MgRhCuSn (F-43m)

MgRhCuSn was built from MgNiCuSn (F-43m) by replacing Ni by Rh.

r2SCAN: meta-GGA DFT (our DFT code), gave the structure
HSE06: hybrid DFT (our DFT code), relaxed for itself

Computing times, on virtual CPUs of a shared AMD EPYC server
Method | k-points | One run
r2SCAN (our DFT code) | 10×10×10 | 18 s on 1 CPU
r2SCAN+rVV10 (our DFT code) | 10×10×10 | 16 s on 1 CPU
HSE06 (our DFT code) | 8×8×8 | 38 s on 4 CPUs
HSE03 (our DFT code) | 8×8×8 | 36 s on 4 CPUs
PBEsol+DMFT (w2dynamics) | 16×16×16 | not given
One run is the wall time to compute the 4-atom cell from scratch, at fixed geometry with those k-points, plus any analysis of its bands, orbitals and charges, which differs between methods. DMFT's k-points and times are for primitive cells, which can have fewer atoms, and one run covers its bands and all the iterations of its loop.

The plasma energy is the unscreened one, from the bands' slopes on the Fermi surface, which was sampled on a fine grid of its own, and not on the k-mesh. It is not the plasmon's energy, which is shifted by transitions between bands. Among metals that have been measured, Drude fits to optical data mostly come within 10% of such values for simple and noble metals. They are up to about 40% lower for transition metals and their compounds, and lower still for strongly correlated ones. The product ρλ of resistivity and mean free path follows from the Fermi surface alone, which was sampled on a fine grid of its own, and not on the k-mesh. It assumes one mean free path λ for all electrons, and gives neither ρ nor λ by itself. The smaller it is, the less resistivity a thin film's or wire's surfaces add. As a guide to real films it is rough: among metals that have been measured, fits to resistivity against thickness match it for some, and are larger for most, at times tenfold. HSE06 tends to make a metal's bands too wide and its moments too large, so a GGA is often nearer to measurement.

The crystal is cubic (F-43m). Its primitive cell in extended XYZ format, in Å:
4
Lattice="0 3.1543 3.1543 3.1543 0 3.1543 3.1543 3.1543 0" pbc="T T T"
Mg 0 0 0
Rh 4.731 4.731 4.731
Cu 1.577 1.577 1.577
Sn 3.154 3.154 3.154

At 0 K, r2SCAN finds no imaginary vibration at the zone centre, though PBEsol in our DFT code finds an imaginary vibration in a supercell of 500 atoms, which may only come from too few k-points.

Formation energy (eV/atom): r2SCAN gives −0.320, HSE06 gives −0.455
Volume per atom (Å³): r2SCAN gives 15.69, HSE06 gives 15.73
Drude plasma energy (mean over directions), in eV: r2SCAN gives 6.84
Resistivity times mean free path, ρλ (mean over directions), in 10⁻¹⁶ Ω m²: r2SCAN gives 9.1

It has no band gap in r2SCAN, and the states at the Fermi level are mainly Rh d and Sn p. It has none in HSE06 or HSE03 either. Local-orbital PBEsol in the program CP2K disagrees on the formation energy, giving −0.047 eV/atom. Dynamical mean-field theory (PBEsol+DMFT in w2dynamics; U = 4.5 eV and J = 0.67 eV on Rh d) describes the paramagnet at 600 K. Such results depend on U and J. The paramagnet is a Fermi liquid. It has a mass enhancement of 1.1 and no large unscreened d moment.